Relaxed structures: CdAlSbTe

In CdAlSbTe, every Sb atom was replaced by P or As. Each began in the structure of CdAlSbTe, and the atoms and the lattice relaxed within its symmetry.

CdAlSbTe (R3m), relaxed in r2SCAN (VASP):
{"group": "R3m", "cell": {"a": 4.465, "c": 22.268}, "sites": [["Al", "3a", 0, 0, 0.4949], ["Cd", "3a", 0, 0, 0.0002], ["Sb", "3a", 0, 0, 0.1252], ["Te", "3a", 0, 0, 0.6142]]}

CdAlSbTe (R3m), relaxed in PBEsol (VASP):
{"group": "R3m", "cell": {"a": 4.445, "c": 22.08}, "sites": [["Al", "3a", 0, 0, 0.4948], ["Cd", "3a", 0, 0, 0.9997], ["Sb", "3a", 0, 0, 0.1249], ["Te", "3a", 0, 0, 0.615]]}

CdAlSbTe (R3m), relaxed in LDA (Quantum ESPRESSO):
{"group": "R3m", "cell": {"a": 4.4, "c": 21.824}, "sites": [["Al", "3a", 0, 0, 0.4945], ["Cd", "3a", 0, 0, 0.9998], ["Sb", "3a", 0, 0, 0.1249], ["Te", "3a", 0, 0, 0.6153]]}

CdAlSbTe (R3m), relaxed in HSE12 (VASP):
{"group": "R3m", "cell": {"a": 4.45, "c": 22.215}, "sites": [["Al", "3a", 0, 0, 0.4949], ["Cd", "3a", 0, 0, 0], ["Sb", "3a", 0, 0, 0.1254], ["Te", "3a", 0, 0, 0.6141]]}

CdAlPTe (R3m), relaxed in PBEsol (VASP):
{"group": "R3m", "cell": {"a": 4.121, "c": 21.427}, "sites": [["Al", "3a", 0, 0, 0.4879], ["Cd", "3a", 0, 0, 0.0093], ["P", "3a", 0, 0, 0.1261], ["Te", "3a", 0, 0, 0.6112]]}

CdAlPTe (R3m), relaxed in HSE12 (VASP):
{"group": "R3m", "cell": {"a": 4.123, "c": 21.563}, "sites": [["Al", "3a", 0, 0, 0.4885], ["Cd", "3a", 0, 0, 0.0092], ["P", "3a", 0, 0, 0.1263], ["Te", "3a", 0, 0, 0.6105]]}

CdAlAsTe (R3m), relaxed in PBEsol (VASP):
{"group": "R3m", "cell": {"a": 4.228, "c": 21.618}, "sites": [["Al", "3a", 0, 0, 0.4901], ["As", "3a", 0, 0, 0.1259], ["Cd", "3a", 0, 0, 0.0061], ["Te", "3a", 0, 0, 0.6124]]}

CdAlAsTe (R3m), relaxed in LDA (Quantum ESPRESSO):
{"group": "R3m", "cell": {"a": 4.196, "c": 21.386}, "sites": [["Al", "3a", 0, 0, 0.4899], ["As", "3a", 0, 0, 0.1259], ["Cd", "3a", 0, 0, 0.006], ["Te", "3a", 0, 0, 0.6127]]}

CdAlAsTe (R3m), relaxed in HSE12 (VASP):
{"group": "R3m", "cell": {"a": 4.225, "c": 21.752}, "sites": [["Al", "3a", 0, 0, 0.4904], ["As", "3a", 0, 0, 0.1261], ["Cd", "3a", 0, 0, 0.0063], ["Te", "3a", 0, 0, 0.6116]]}

CdAlAsTe (R3m), held on the lattice of CdAlSbTe, relaxed in r2SCAN (VASP):
{"group": "R3m", "cell": {"a": 4.465, "c": 22.269}, "sites": [["Al", "3a", 0, 0, 0.5092], ["As", "3a", 0, 0, 0.8742], ["Cd", "3a", 0, 0, 0.9953], ["Te", "3a", 0, 0, 0.3868]]}

CdAlAsTe (R3m), held on the lattice of CdAlSbTe, relaxed in PBEsol (VASP):
{"group": "R3m", "cell": {"a": 4.445, "c": 22.08}, "sites": [["Al", "3a", 0, 0, 0.4906], ["As", "3a", 0, 0, 0.1256], ["Cd", "3a", 0, 0, 0.0043], ["Te", "3a", 0, 0, 0.614]]}

CdAlAsTe (R3m), held on the lattice of CdAlSbTe, relaxed in HSE12 (VASP):
{"group": "R3m", "cell": {"a": 4.451, "c": 22.213}, "sites": [["Al", "3a", 0, 0, 0.491], ["As", "3a", 0, 0, 0.1259], ["Cd", "3a", 0, 0, 0.0045], ["Te", "3a", 0, 0, 0.6132]]}
